Crystal record: SrSn2 (I41/amd)

This crystal was derived from SrGe2 (I41/amd) by replacing Ge by Sn.

The geometry is from r2SCAN (our DFT code, 500 eV cutoff) under symmetry constraints. Values from PBEsol (our DFT code) follow a separate relaxation.

Computing times, on virtual CPUs of a shared AMD EPYC server
Method | k-points | One run
r2SCAN (our DFT code) | 8×8×8 | 95 s on 1 CPU
PBEsol (our DFT code) | 8×8×8 | 41 s on 1 CPU
r2SCAN+D3(BJ) (VASP) | 8×8×8 | not given
HSE06 (our DFT code) | 7×7×7 | 80 s on 8 CPUs
HSEsol (our DFT code) | 7×7×7 | 80 s on 8 CPUs
One run is the wall time to compute the 6-atom cell from scratch, at fixed geometry with those k-points, plus any analysis of its bands, orbitals and charges, which differs between methods.

The cell's proportions changed by 31% as it relaxed. A machine-learned potential finds that this structure, once disturbed, distorts and gains at least 33 meV per atom. The plasma energy is the unscreened one, from the bands' slopes on the Fermi surface, which was sampled on a fine grid of its own, and not on the k-mesh. It is not the plasmon's energy, which is shifted by transitions between bands. Among metals that have been measured, Drude fits to optical data mostly come within 10% of such values for simple and noble metals. They are up to about 40% lower for transition metals and their compounds, and lower still for strongly correlated ones. The mean over directions is a root mean square. The product ρλ of resistivity and mean free path follows from the Fermi surface alone, which was sampled on a fine grid of its own, and not on the k-mesh. It assumes one mean free path λ for all electrons, and gives neither ρ nor λ by itself. The smaller it is, the less resistivity a thin film's or wire's surfaces add. As a guide to real films it is rough: among metals that have been measured, fits to resistivity against thickness match it for some, and are larger for most, at times tenfold. The mean over directions is a harmonic one.

The crystal is tetragonal (I41/amd). Its primitive cell in extended XYZ format, in Å:
6
Lattice="0 -4.6191 0 -4.6191 0 0 2.3095 -2.3095 -9.3215" pbc="T T T"
Sn 0 -4.619 -1.478
Sn -2.31 -4.619 -3.182
Sn -2.31 -4.619 -6.139
Sn -2.31 -2.31 -7.843
Sr 0 -2.31 -4.661
Sr -2.31 -2.31 0

At 0 K, PBEsol finds no imaginary vibration at the zone centre, though vdW-DF2 in the program VASP finds a vibration that is very soft or unstable.

Formation energy (eV/atom): r2SCAN gives −0.494, PBEsol gives −0.486
Volume per atom (Å³): r2SCAN gives 33.15, PBEsol gives 32.06
Drude plasma energy (mean over directions), in eV: r2SCAN gives 3.92, PBEsol gives 3.97
Resistivity times mean free path, ρλ (mean over directions), in 10⁻¹⁶ Ω m²: r2SCAN gives 23.4, PBEsol gives 21.4

It has no band gap in r2SCAN. It has none in HSE06 or HSEsol either. Local-orbital vdW-DF2 in the program SIESTA disagrees on the volume per atom, giving 37.47 Å³. VdW-DF2 in the program VASP disagrees on the volume per atom, giving 36.84 Å³.